Relaxed structures: Ba2Rh

One point defect at a time was put into Ba2Rh: Rh vacancy (site 2 of 2); Ba vacancy (site 1 of 3); C interstitial. The perfect cell has 36 atoms. Its lattice was held, and the atoms relaxed.

Ba2Rh (P-3m1), relaxed in r2SCAN:
{"group": "P-3m1", "cell": {"a": 4.539, "c": 21.599}, "sites": [["Ba", "2c", 0, 0, 0.2649], ["Ba", "2d", "1/3", "2/3", 0.0733], ["Ba", "2d", "1/3", "2/3", 0.4107], ["Rh", "1a", 0, 0, 0], ["Rh", "2d", "1/3", "2/3", 0.6604]]}

Ba2Rh (P-3m1), relaxed in PBEsol:
{"group": "P-3m1", "cell": {"a": 4.422, "c": 20.916}, "sites": [["Ba", "2c", 0, 0, 0.2612], ["Ba", "2d", "1/3", "2/3", 0.0757], ["Ba", "2d", "1/3", "2/3", 0.4121], ["Rh", "1a", 0, 0, 0], ["Rh", "2d", "1/3", "2/3", 0.6622]]}

A neutral Rh vacancy (site 2 of 2) in Ba2Rh (P-3m1), 36-atom cell, relaxed in r2SCAN:
{"group": "P3m1", "cell": {"a": 9.078, "c": 21.599}, "sites": [["Ba", "1a", 0, 0, 0.0746], ["Ba", "1a", 0, 0, 0.4073], ["Ba", "1b", "1/3", "2/3", 0.2618], ["Ba", "1b", "1/3", "2/3", 0.7409], ["Ba", "1c", "2/3", "1/3", 0.5872], ["Ba", "1c", "2/3", "1/3", 0.9292], ["Ba", "3d", 0.0008, 0.5004, 0.0738], ["Ba", "3d", 0.0015, 0.5007, 0.4081], ["Ba", "3d", 0.166, 0.332, 0.9272], ["Ba", "3d", 0.1746, 0.3492, 0.5889], ["Ba", "3d", 0.3342, 0.1671, 0.2622], ["Ba", "3d", 0.3494, 0.1747, 0.7395], ["Rh", "1b", "1/3", "2/3", 0], ["Rh", "1c", "2/3", "1/3", 0.3384], ["Rh", "3d", 0.0003, 0.5001, 0.663], ["Rh", "3d", 0.1665, 0.3331, 0.3348], ["Rh", "3d", 0.333, 0.1665, 0.002]]}

A neutral Rh vacancy (site 2 of 2) in Ba2Rh (P-3m1), 36-atom cell, relaxed in PBEsol:
{"group": "P3m1", "cell": {"a": 8.844, "c": 20.916}, "sites": [["Ba", "1a", 0, 0, 0.0772], ["Ba", "1a", 0, 0, 0.4088], ["Ba", "1b", "1/3", "2/3", 0.2584], ["Ba", "1b", "1/3", "2/3", 0.7435], ["Ba", "1c", "2/3", "1/3", 0.5861], ["Ba", "1c", "2/3", "1/3", 0.9271], ["Ba", "3d", 0.0005, 0.5002, 0.0768], ["Ba", "3d", 0.0006, 0.5003, 0.4093], ["Ba", "3d", 0.1663, 0.3326, 0.9255], ["Ba", "3d", 0.1732, 0.3464, 0.5875], ["Ba", "3d", 0.3338, 0.1669, 0.2584], ["Ba", "3d", 0.3466, 0.1733, 0.7424], ["Rh", "1b", "1/3", "2/3", 0.0011], ["Rh", "1c", "2/3", "1/3", 0.3352], ["Rh", "3d", 0.0001, 0.5, 0.6641], ["Rh", "3d", 0.1667, 0.3333, 0.3341], ["Rh", "3d", 0.333, 0.1665, 0.002]]}

A neutral Ba vacancy (site 1 of 3) in Ba2Rh (P-3m1), 36-atom cell, relaxed in r2SCAN:
{"group": "P3m1", "cell": {"a": 9.078, "c": 21.599}, "sites": [["Ba", "1a", 0, 0, 0.7307], ["Ba", "1b", "1/3", "2/3", 0.5844], ["Ba", "1b", "1/3", "2/3", 0.9274], ["Ba", "1c", "2/3", "1/3", 0.0731], ["Ba", "1c", "2/3", "1/3", 0.4279], ["Ba", "3d", 0.1607, 0.3214, 0.4046], ["Ba", "3d", 0.1668, 0.3337, 0.0762], ["Ba", "3d", 0.3303, 0.1651, 0.5818], ["Ba", "3d", 0.333, 0.1665, 0.9285], ["Ba", "3d", 0.5005, 0.001, 0.7281], ["Ba", "3d", 0.5041, 0.0082, 0.2697], ["Rh", "1a", 0, 0, 0.0015], ["Rh", "1b", "1/3", "2/3", 0.317], ["Rh", "1c", "2/3", "1/3", 0.6442], ["Rh", "3d", 0.0017, 0.5009, 0.0034], ["Rh", "3d", 0.1668, 0.3336, 0.655], ["Rh", "3d", 0.3465, 0.1733, 0.3636]]}

A neutral Ba vacancy (site 1 of 3) in Ba2Rh (P-3m1), 36-atom cell, relaxed in PBEsol:
{"group": "P3m1", "cell": {"a": 8.844, "c": 20.916}, "sites": [["Ba", "1a", 0, 0, 0.7361], ["Ba", "1b", "1/3", "2/3", 0.5842], ["Ba", "1b", "1/3", "2/3", 0.9314], ["Ba", "1c", "2/3", "1/3", 0.0805], ["Ba", "1c", "2/3", "1/3", 0.4088], ["Ba", "3d", 0, 0.5, 0.7358], ["Ba", "3d", 0.1624, 0.3249, 0.4042], ["Ba", "3d", 0.1642, 0.3284, 0.083], ["Ba", "3d", 0.3334, 0.1667, 0.5841], ["Ba", "3d", 0.3348, 0.1674, 0.9303], ["Ba", "3d", 0.5019, 0.0037, 0.26], ["Rh", "1a", 0, 0, 0.0039], ["Rh", "1b", "1/3", "2/3", 0.3273], ["Rh", "1c", "2/3", "1/3", 0.658], ["Rh", "3d", 0.0005, 0.5002, 0.0088], ["Rh", "3d", 0.1667, 0.3333, 0.6587], ["Rh", "3d", 0.327, 0.1635, 0.3379]]}

A neutral C interstitial in Ba2Rh (P-3m1), 36-atom cell, relaxed in r2SCAN:
{"group": "P3m1", "cell": {"a": 9.078, "c": 21.599}, "sites": [["Ba", "1a", 0, 0, 0.5827], ["Ba", "1a", 0, 0, 0.9295], ["Ba", "1b", "1/3", "2/3", 0.1171], ["Ba", "1b", "1/3", "2/3", 0.4176], ["Ba", "1c", "2/3", "1/3", 0.2719], ["Ba", "1c", "2/3", "1/3", 0.7275], ["Ba", "3d", 0.0035, 0.5018, 0.5857], ["Ba", "3d", 0.1619, 0.3239, 0.2773], ["Ba", "3d", 0.1645, 0.3289, 0.7303], ["Ba", "3d", 0.3391, 0.1696, 0.4213], ["Ba", "3d", 0.3517, 0.1759, 0.0728], ["Ba", "3d", 0.5023, 0.0047, 0.9172], ["C", "1b", "1/3", "2/3", 0.987], ["Rh", "1a", 0, 0, 0.3582], ["Rh", "1b", "1/3", "2/3", 0.6608], ["Rh", "1c", "2/3", "1/3", 0.9966], ["Rh", "3d", 0.2136, 0.4273, 0.0043], ["Rh", "3d", 0.3329, 0.1664, 0.6505], ["Rh", "3d", 0.5008, 0.0016, 0.3495]]}

A neutral C interstitial in Ba2Rh (P-3m1), 36-atom cell, relaxed in PBEsol:
{"group": "P3m1", "cell": {"a": 8.844, "c": 20.916}, "sites": [["Ba", "1a", 0, 0, 0.5832], ["Ba", "1a", 0, 0, 0.9293], ["Ba", "1b", "1/3", "2/3", 0.1182], ["Ba", "1b", "1/3", "2/3", 0.4164], ["Ba", "1c", "2/3", "1/3", 0.2654], ["Ba", "1c", "2/3", "1/3", 0.7329], ["Ba", "3d", 0.0039, 0.5019, 0.5864], ["Ba", "3d", 0.161, 0.322, 0.272], ["Ba", "3d", 0.1644, 0.3289, 0.7359], ["Ba", "3d", 0.3405, 0.1703, 0.4207], ["Ba", "3d", 0.3491, 0.1746, 0.0746], ["Ba", "3d", 0.5029, 0.0059, 0.9153], ["C", "1b", "1/3", "2/3", 0.9862], ["Rh", "1a", 0, 0, 0.3547], ["Rh", "1b", "1/3", "2/3", 0.664], ["Rh", "1c", "2/3", "1/3", 0.9961], ["Rh", "3d", 0.2104, 0.4208, 0.0045], ["Rh", "3d", 0.3319, 0.166, 0.6568], ["Rh", "3d", 0.5012, 0.0025, 0.3435]]}
